Orthorhombic SrMg2Zr2O7 from first principles

This crystal was built from SrMg2Ti2O7 (Imm2) by replacing Ti by Zr.

How was it computed?
The geometry is from r2SCAN (our DFT code, 500 eV cutoff) under symmetry constraints. Single-point runs followed with the hybrid HSE06 (our DFT code). Values from PBEsol (our DFT code) follow a separate relaxation.

Computing times, on virtual CPUs of a shared AMD EPYC server
Method | k-points | One run
r2SCAN (our DFT code) | 7×7×7 | 1.8 min on 1 CPU
PBEsol (our DFT code) | 7×7×7 | 56 s on 1 CPU
r2SCAN+D3(BJ) (our DFT code) | 7×7×7 | 55 s on 1 CPU
HSE06 (our DFT code) | 4×4×4 | 40 s on 2 CPUs
DD-RSH-CAM (our DFT code) | 4×4×4 | 75 s on 2 CPUs
HSE06+BSE (VASP) | 6×6×6 | not given
One run is the wall time to compute the 12-atom cell from scratch, at fixed geometry with those k-points, plus any analysis of its bands, orbitals and charges, which differs between methods. One run of DD-RSH-CAM (our DFT code) leaves out the run for its permittivity. The time of a method with +BSE in its name includes its semilocal bands and screening, but not the run whose gap it borrows.

A machine-learned potential finds that this structure, once disturbed, distorts and gains at least 14 meV per atom.

Where are the atoms?
Orthorhombic, Imm2 (No. 44), with a = 4.162 Å, b = 17.505 Å, c = 4.162 Å
O 2b (1/2, 0, 0.445), 4d (0, 0.1199, 0.453), 4d (0, 0.2623, 0.954), 4d (0, 0.3799, 0.455)
Mg 4d (0, 0.2501, 0.455)
Zr 4d (0, 0.3834, 0.957)
Sr 2a (0, 0, 0.968)

Mg has 6 O at 2.09 to 2.28 Å; Zr has 6 O at 2.04 to 2.12 Å.

What is known of its stability?
At 0 K, r2SCAN finds a vibration that is very soft or unstable, though PBEsol finds no imaginary vibration at the zone centre.

What does the calculation predict?
Property | r2SCAN | HSE06 | PBEsol
Band gap (eV) | 3.80 | 4.80 | 3.24
Formation energy (eV/atom) | −3.333 | n/a | −3.119
Volume per atom (Å³) | 12.63 | n/a | 12.55
Bulk modulus (GPa) | n/a | n/a | 147
Harmonic-mean electron mass (m_e) | 0.558 | n/a | n/a
Harmonic-mean hole mass (m_e) | 1.63 | n/a | 1.63

In r2SCAN the gap is indirect; the valence edge is mainly O p; the conduction edge is mainly Zr d. The hybrid DD-RSH-CAM in our DFT code disagrees on the band gap, giving 6.34 eV. Excitons were added by the Bethe-Salpeter equation (HSE06+BSE, in VASP), on r2SCAN bands moved rigidly to the gap of HSE06. In tests, such excitons' binding energies lay 10 to 90% above those of published calculations. The ions are held still. In a polar crystal their screening weakens the real binding, at times severalfold if it is well under 1 eV. The equation's k-mesh and limited bands can put its refractive index 5% off, or 10% near the absorption edge. HSE06's gap is often 1 to 3 eV too narrow in a wide-gap crystal, and about 1 eV in a thin film, which puts the excitons too low by as much, and an index up to 15% too high. In HSE06+BSE, the lowest direct exciton's binding energy is 0.64 eV, the lowest bright exciton's energy is 4.71 eV and the mean refractive index at 589 nm is 2.01. The binding energy counts from the smallest direct gap, and that exciton is bright.